Relaxed structures: SnSiGe2

The amount of Pb in SnSiGe2 was varied, by putting it in place of one Si atom (site 2 of 2) in cells of 48 and 24 atoms. In each cell the atoms and the lattice relaxed.

SnSiGe2 (C222), relaxed in HSE06:
{"group": "C222", "cell": {"a": 5.846, "b": 17.384, "c": 5.83}, "sites": [["Ge", "4k", 0.25, 0.25, 0.2889], ["Ge", "8l", 0.2233, 0.4164, 0.7574], ["Si", "2b", 0, 0.5, 0], ["Si", "4h", 0, 0.3359, 0.5], ["Sn", "2d", 0, 0, 0.5], ["Sn", "4g", 0, 0.17, 0]]}

SnSiGe2 (C222), relaxed in PBEsol:
{"group": "C222", "cell": {"a": 5.832, "b": 17.347, "c": 5.818}, "sites": [["Ge", "4k", 0.25, 0.25, 0.291], ["Ge", "8l", 0.2229, 0.4164, 0.7581], ["Si", "2b", 0, 0.5, 0], ["Si", "4h", 0, 0.3363, 0.5], ["Sn", "2d", 0, 0, 0.5], ["Sn", "4g", 0, 0.1705, 0]]}

Pb substituting for Si (site 2 of 2) in SnSiGe2 (C222), 8.33% Pb, relaxed in HSE06:
48
Lattice="2.9344 -8.7526 5.8645 2.9344 8.7526 5.8645 -11.729 0 -0.0044" pbc="T T T"
Pb -8.797 0 -0.003
Ge -4.242 -1.463 1.416
Ge -1.623 1.441 1.432
Ge -10.231 -1.585 1.572
Ge -7.363 1.601 1.553
Si -2.943 -2.872 2.936
Si -2.921 2.867 2.932
Si -8.804 -2.918 2.976
Sn -5.822 0.006 2.96
Sn -0.042 0 2.987
Si -8.784 2.928 2.979
Ge -4.408 -4.373 4.17
Ge 1.437 -4.39 4.203
Ge -1.427 4.345 4.16
Ge -7.325 4.413 4.209
Ge -7.472 -1.467 4.423
Ge 1.633 1.458 4.434
Ge -1.661 -1.46 4.472
Ge -4.22 1.466 4.464
Sn -2.891 -5.755 5.833
Si -8.778 0.001 5.828
Sn -2.884 5.756 5.833
Sn 2.896 -5.755 5.894
Sn -5.862 -2.969 5.861
Sn 0.002 -2.942 5.863
Si -2.947 0.001 5.895
Sn 0.002 2.941 5.863
Sn -5.862 2.977 5.861
Sn 2.889 5.756 5.893
Si 0.002 8.749 5.863
Ge -4.253 -1.467 7.3
Ge 1.665 -1.46 7.255
Ge -7.504 1.466 7.258
Ge -1.628 1.458 7.293
Ge -1.432 -4.39 7.524
Ge -4.4 4.413 7.513
Ge -7.317 -4.373 7.553
Ge 1.431 4.345 7.567
Si -2.921 -2.918 8.747
Sn 0.046 0 8.74
Si -2.941 2.928 8.743
Si 2.947 -2.872 8.791
Sn -5.903 0.006 8.763
Si 2.926 2.867 8.795
Ge -1.493 -1.585 10.15
Ge -4.362 1.601 10.17
Ge 4.246 -1.463 10.311
Ge 1.627 1.441 10.295

Pb substituting for Si (site 2 of 2) in SnSiGe2 (C222), 8.33% Pb, relaxed in PBEsol:
48
Lattice="2.9286 -8.7389 5.8485 2.9286 8.7389 5.8485 -11.6973 0 -0.0087" pbc="T T T"
Pb -8.773 -0.001 -0.007
Ge -4.227 -1.462 1.407
Ge -1.621 1.437 1.425
Ge -7.339 1.605 1.546
Ge -10.209 -1.588 1.568
Si -2.934 -2.861 2.927
Sn -5.802 0.006 2.949
Si -2.912 2.856 2.922
Si -8.78 -2.909 2.967
Sn -0.044 0.003 2.983
Si -8.758 2.921 2.97
Ge -4.395 -4.366 4.143
Ge -1.417 4.334 4.133
Ge 1.432 -4.385 4.182
Ge -7.303 4.409 4.186
Ge -7.45 -1.466 4.407
Ge 1.635 1.455 4.424
Ge -1.661 -1.459 4.464
Ge -4.204 1.465 4.454
Sn -2.878 -5.736 5.81
Sn -5.844 -2.972 5.842
Sn 0.004 -2.941 5.846
Si -8.748 0.001 5.804
Sn 0.004 2.941 5.846
Sn -5.844 2.981 5.842
Sn -2.869 5.738 5.813
Si 0.004 8.735 5.846
Sn 2.887 -5.736 5.883
Si -2.941 0.001 5.88
Sn 2.878 5.738 5.879
Ge 1.67 -1.459 7.229
Ge -7.485 1.465 7.23
Ge -4.239 -1.466 7.276
Ge -1.626 1.455 7.269
Ge -7.294 -4.366 7.541
Ge -1.423 -4.385 7.511
Ge -4.386 4.409 7.498
Ge 1.426 4.334 7.56
Si -2.909 -2.909 8.717
Sn -5.887 0.006 8.735
Sn 0.052 0.003 8.71
Si -2.931 2.921 8.714
Si 2.943 -2.861 8.766
Si 2.921 2.856 8.77
Ge -1.48 -1.588 10.115
Ge -4.35 1.605 10.138
Ge 4.235 -1.462 10.286
Ge 1.63 1.437 10.268

Pb substituting for Si (site 2 of 2) in SnSiGe2 (C222), 8.33% Pb, relaxed in r2SCAN:
48
Lattice="2.9343 -8.7511 5.863 2.9343 8.7511 5.863 -11.726 0 -0.0056" pbc="T T T"
Pb -8.794 0 -0.004
Ge -4.238 -1.462 1.415
Ge -1.625 1.439 1.431
Ge -10.23 -1.589 1.576
Ge -7.361 1.605 1.556
Si -2.942 -2.871 2.935
Si -2.92 2.866 2.93
Si -8.803 -2.919 2.975
Sn -5.82 0.006 2.959
Sn -0.042 0.001 2.987
Si -8.78 2.929 2.979
Ge -4.406 -4.372 4.164
Ge 1.436 -4.39 4.2
Ge -1.425 4.343 4.155
Ge -7.322 4.413 4.205
Ge -7.473 -1.467 4.421
Ge 1.637 1.457 4.433
Ge -1.664 -1.46 4.471
Ge -4.216 1.466 4.463
Sn -2.89 -5.754 5.83
Si -8.774 0.001 5.825
Sn -2.882 5.755 5.831
Sn 2.895 -5.754 5.893
Sn -5.86 -2.969 5.859
Sn 0.003 -2.94 5.862
Si -2.947 0.001 5.893
Sn 0.003 2.94 5.862
Sn -5.86 2.977 5.859
Sn 2.888 5.755 5.893
Si 0.003 8.747 5.862
Ge -4.248 -1.467 7.297
Ge 1.669 -1.46 7.252
Ge -7.505 1.466 7.254
Ge -1.631 1.457 7.29
Ge -1.43 -4.39 7.523
Ge -4.399 4.413 7.513
Ge -7.314 -4.372 7.554
Ge 1.431 4.343 7.568
Si -2.918 -2.919 8.742
Sn 0.047 0.001 8.736
Si -2.94 2.929 8.739
Si 2.947 -2.871 8.788
Sn -5.901 0.006 8.759
Si 2.925 2.866 8.793
Ge -1.491 -1.589 10.142
Ge -4.36 1.605 10.162
Ge 4.243 -1.462 10.309
Ge 1.63 1.439 10.293

Pb substituting for Si (site 2 of 2) in SnSiGe2 (C222), 16.7% Pb, relaxed in HSE06:
24
Lattice="5.8997 -0.0004 -5.9064 -5.8997 0.0004 -5.9064 -2.9504 8.7919 0" pbc="T T T"
Ge -1.627 1.464 -10.387
Ge -1.402 7.194 -10.244
Si -2.948 2.93 -8.915
Sn -2.948 8.784 -8.86
Si 0.003 5.853 -8.803
Ge -1.45 4.333 -7.579
Ge -4.366 1.612 -7.462
Ge -4.484 7.18 -7.462
Ge 1.635 1.45 -7.343
Ge 1.314 7.342 -7.343
Pb -2.95 0 -5.906
Si 2.95 0 -5.91
Sn -5.935 3.032 -5.909
Sn 0.032 2.953 -5.903
Sn -2.915 5.761 -5.909
Sn 2.918 5.838 -5.903
Ge -1.323 7.328 -4.481
Ge -1.548 1.598 -4.337
Ge 1.475 4.396 -4.27
Ge -4.425 4.396 -4.201
Sn -0.002 0.008 -2.954
Si -0.002 5.862 -3.008
Si -2.954 2.939 -2.896
Ge -1.501 4.458 -1.673

Pb substituting for Si (site 2 of 2) in SnSiGe2 (C222), 16.7% Pb, relaxed in PBEsol:
24
Lattice="5.8936 0.0004 -5.906 -5.8936 -0.0004 -5.906 -2.9463 8.7671 0" pbc="T T T"
Ge -1.628 1.46 -10.393
Ge -1.398 7.169 -10.234
Si -2.941 2.92 -8.919
Sn -2.946 8.763 -8.861
Si 0.008 5.839 -8.797
Ge -1.447 4.319 -7.587
Ge -4.362 1.616 -7.468
Ge -4.478 7.151 -7.468
Ge 1.636 1.443 -7.34
Ge 1.312 7.324 -7.34
Pb -2.947 0 -5.909
Si 2.947 0 -5.911
Sn 0.032 2.948 -5.902
Sn -5.929 3.032 -5.908
Sn -2.911 5.735 -5.908
Sn 2.916 5.82 -5.902
Ge -1.318 7.307 -4.487
Ge -1.548 1.598 -4.328
Ge 1.474 4.384 -4.261
Ge -4.42 4.383 -4.192
Sn 0 0.004 -2.955
Si -0.005 5.848 -3.013
Si -2.954 2.928 -2.891
Ge -1.499 4.448 -1.681

Pb substituting for Si (site 2 of 2) in SnSiGe2 (C222), 16.7% Pb, relaxed in r2SCAN:
24
Lattice="5.899 -0.0003 -5.9068 -5.899 0.0003 -5.9068 -2.95 8.7892 0" pbc="T T T"
Ge -1.63 1.464 -10.39
Ge -1.401 7.187 -10.24
Si -2.947 2.931 -8.917
Sn -2.948 8.781 -8.861
Si 0.004 5.851 -8.802
Ge -1.448 4.331 -7.583
Ge -4.365 1.617 -7.468
Ge -4.484 7.172 -7.468
Ge 1.638 1.449 -7.342
Ge 1.312 7.34 -7.342
Pb -2.95 0 -5.907
Si 2.95 0 -5.911
Sn -5.934 3.032 -5.91
Sn 0.032 2.952 -5.903
Sn -2.914 5.757 -5.91
Sn 2.917 5.837 -5.903
Ge -1.32 7.325 -4.483
Ge -1.549 1.602 -4.333
Ge 1.475 4.394 -4.269
Ge -4.424 4.395 -4.197
Sn -0.002 0.009 -2.954
Si -0.003 5.858 -3.01
Si -2.954 2.938 -2.895
Ge -1.502 4.458 -1.676
